Relaxed structures: Fe3O4

In Fe3O4, one Fe atom in 18 (site 1 of 2) was replaced by Cu or Re. All runs used one cell of 42 atoms, in which the atoms and the lattice relaxed.

Fe3O4 (Amm2), spin-polarized, relaxed in r2SCAN:
{"group": "Amm2", "cell": {"a": 9.841, "b": 2.781, "c": 9.833}, "sites": [["Fe", "2a", 0, 0, 0.1231], ["Fe", "2b", 0.5, 0, 0.877], ["Fe", "4c", 0.1749, 0, 0.3714], ["Fe", "4c", 0.3251, 0, 0.6286], ["O", "2a", 0, 0, 0.4717], ["O", "2b", 0.5, 0, 0.5283], ["O", "4c", 0.1317, 0, 0.7239], ["O", "4c", 0.25, 0, 0.9999], ["O", "4c", 0.3683, 0, 0.2762]]}

Cu substituting for Fe (site 1 of 2) in Fe3O4 (Amm2), 1 in 18, spin-polarized, relaxed in r2SCAN:
42
Lattice="4.1867 4.8941 -0.0207 -4.1867 4.8941 -0.0207 0 -0.0423 9.8639" pbc="T T T"
O -4.167 4.915 0.073
O -1.406 4.915 0.073
Fe 0.115 3.701 0.689
Fe 2.685 3.701 0.689
Fe -2.787 3.542 0.759
O 1.4 2.181 1.143
O -1.301 2.267 1.073
O -0.086 7.161 1.052
Fe -0.053 1.198 2.325
Fe -1.333 6.092 2.304
O -2.787 4.631 2.434
O -0.004 4.622 2.456
O 2.805 4.622 2.456
Cu 1.4 5.92 2.885
O 1.4 2.119 3.687
O -1.365 2.168 3.725
O -0.022 7.062 3.704
Fe -2.787 3.613 4.136
Fe 0.078 3.584 4.173
Fe 2.723 3.584 4.173
O -1.396 4.807 4.903
O 0.01 9.701 4.882
O 1.4 4.876 5.008
Fe -2.787 6.107 5.626
Fe -0.084 6.105 5.663
Fe 2.884 6.105 5.663
O 1.4 7.507 6.013
O -1.403 7.572 6.037
O 0.016 2.678 6.058
Fe -1.471 3.633 7.347
Fe 0.084 8.527 7.326
Fe 1.4 3.712 7.384
O -0.029 5.136 7.374
O 2.829 5.136 7.374
O -2.787 5.151 7.365
O 0.027 2.701 8.627
O -1.413 7.595 8.606
O 1.4 7.555 8.661
Fe -2.787 6.113 9.076
Fe -0.085 6.148 9.113
Fe 2.885 6.148 9.113
O 1.4 4.916 9.688

Re substituting for Fe (site 1 of 2) in Fe3O4 (Amm2), 1 in 18, spin-polarized, relaxed in r2SCAN:
{"group": "Amm2", "cell": {"a": 9.892, "b": 8.372, "c": 9.872}, "sites": [["Fe", "2b", 0.5, 0, 0.2154], ["Fe", "4c", 0.1787, 0, 0.7037], ["Fe", "4c", 0.3286, 0, 0.9601], ["Fe", "4d", 0, 0.1494, 0.9547], ["Fe", "4e", 0.5, 0.1633, 0.7069], ["Fe", "8f", 0.1784, 0.157, 0.2082], ["Fe", "8f", 0.3285, 0.1754, 0.4607], ["O", "2a", 0, 0, 0.7974], ["O", "2b", 0.5, 0, 0.8593], ["O", "4c", 0.1318, 0, 0.0583], ["O", "4c", 0.2686, 0, 0.333], ["O", "4c", 0.3655, 0, 0.6063], ["O", "4d", 0, 0.1577, 0.3148], ["O", "4e", 0.5, 0.1737, 0.361], ["O", "8f", 0.1291, 0.1633, 0.5519], ["O", "8f", 0.2438, 0.1671, 0.8343], ["O", "8f", 0.3664, 0.1686, 0.1099], ["Re", "2a", 0, 0, 0.47]]}

Re substituting for Fe (site 1 of 2) in Fe3O4 (Amm2), 1 in 18, spin-polarized, relaxed in PBEsol (doubtful):
{"group": "Amm2", "cell": {"a": 9.731, "b": 8.186, "c": 9.894}, "sites": [["Fe", "2b", 0.5, 0, 0.2037], ["Fe", "4c", 0.1768, 0, 0.7061], ["Fe", "4c", 0.3303, 0, 0.9602], ["Fe", "4d", 0, 0.1496, 0.9562], ["Fe", "4e", 0.5, 0.1655, 0.7069], ["Fe", "8f", 0.1787, 0.1657, 0.204], ["Fe", "8f", 0.3299, 0.1658, 0.46], ["O", "2a", 0, 0, 0.8001], ["O", "2b", 0.5, 0, 0.857], ["O", "4c", 0.1331, 0, 0.0595], ["O", "4c", 0.2142, 0, 0.3538], ["O", "4c", 0.3648, 0, 0.6101], ["O", "4d", 0, 0.1656, 0.311], ["O", "4e", 0.5, 0.1631, 0.3554], ["O", "8f", 0.126, 0.1583, 0.5511], ["O", "8f", 0.2472, 0.168, 0.8359], ["O", "8f", 0.3648, 0.1689, 0.1103], ["Re", "2a", 0, 0, 0.4561]]}
